Relaxed structures: CoPtCu2

Films of CoPtCu2 with (110) faces were cut to different thicknesses. Each has the bulk's composition, and bare surfaces. The in-plane lattice was held at the bulk's, and all atoms relaxed.

The (110) surface of CoPtCu2 (P4mm), 3.8 Å film, spin-polarized, relaxed in PBEsol:
8
Lattice="6.8644 0 0 0 3.7648 0 0 0 14.8825" pbc="T T F"
Cu 5.203 0 6.512
Pt 3.459 1.882 6.455
Cu 6.807 1.882 6.567
Co 1.692 0 6.707
Co 1.692 1.882 8.176
Cu 6.807 0 8.316
Pt 3.459 0 8.427
Cu 5.203 1.882 8.371

The (110) surface of CoPtCu2 (P4mm), 3.8 Å film, spin-polarized, relaxed in r2SCAN:
8
Lattice="6.9716 0 0 0 3.7796 0 0 0 14.8825" pbc="T T F"
Pt 3.45 1.89 6.446
Co 1.749 0 6.555
Cu 5.263 0 6.562
Cu 6.967 1.89 6.603
Cu 6.967 0 8.279
Co 1.749 1.89 8.328
Cu 5.263 1.89 8.32
Pt 3.45 0 8.436

The (110) surface of CoPtCu2 (P4mm), 5.6 Å film, spin-polarized, relaxed in PBEsol:
12
Lattice="6.8644 0 0 0 3.7648 0 0 0 16.765" pbc="T T F"
Pt 3.375 1.882 6.447
Cu 5.227 0 6.497
Cu 0.023 1.882 6.603
Co 1.666 0 6.673
Pt 3.462 0 8.382
Cu 6.808 0 8.382
Co 1.692 1.882 8.382
Cu 5.209 1.882 8.382
Co 1.666 0 10.092
Cu 0.023 1.882 10.162
Cu 5.227 0 10.268
Pt 3.375 1.882 10.318

The (110) surface of CoPtCu2 (P4mm), 5.6 Å film, spin-polarized, relaxed in r2SCAN:
12
Lattice="6.9716 0 0 0 3.7796 0 0 0 16.765" pbc="T T F"
Pt 3.457 1.89 6.433
Cu 5.307 0 6.523
Co 1.696 0 6.57
Cu 6.968 1.89 6.589
Pt 3.492 0 8.382
Cu 6.943 0 8.382
Co 1.707 1.89 8.382
Cu 5.289 1.89 8.382
Co 1.696 0 10.195
Cu 5.307 0 10.242
Cu 6.968 1.89 10.176
Pt 3.457 1.89 10.332

The (110) surface of CoPtCu2 (P4mm), 7.5 Å film, spin-polarized, relaxed in PBEsol:
16
Lattice="6.8644 0 0 0 3.7648 0 0 0 18.6475" pbc="T T F"
Cu 5.251 0 6.534
Pt 3.387 1.882 6.461
Cu 0.011 1.882 6.578
Co 1.632 0 6.681
Co 1.664 1.882 8.334
Cu 5.233 1.882 8.349
Pt 3.429 0 8.376
Cu 6.851 0 8.434
Cu 6.851 1.882 10.214
Co 1.664 0 10.313
Cu 5.233 0 10.299
Pt 3.429 1.882 10.271
Co 1.632 1.882 11.967
Cu 0.011 0 12.07
Cu 5.251 1.882 12.113
Pt 3.387 0 12.187

The (110) surface of CoPtCu2 (P4mm), 7.5 Å film, spin-polarized, relaxed in r2SCAN:
16
Lattice="6.9716 0 0 0 3.7796 0 0 0 18.6475" pbc="T T F"
Pt 3.438 1.89 6.432
Cu 5.328 0 6.509
Co 1.667 0 6.605
Cu 0.011 1.89 6.572
Cu 5.313 1.89 8.333
Pt 3.506 0 8.36
Cu 6.934 0 8.401
Co 1.69 1.89 8.399
Co 1.69 0 10.249
Cu 6.934 1.89 10.246
Cu 5.313 0 10.315
Pt 3.506 1.89 10.288
Co 1.667 1.89 12.043
Cu 0.011 0 12.075
Cu 5.328 1.89 12.138
Pt 3.438 0 12.215
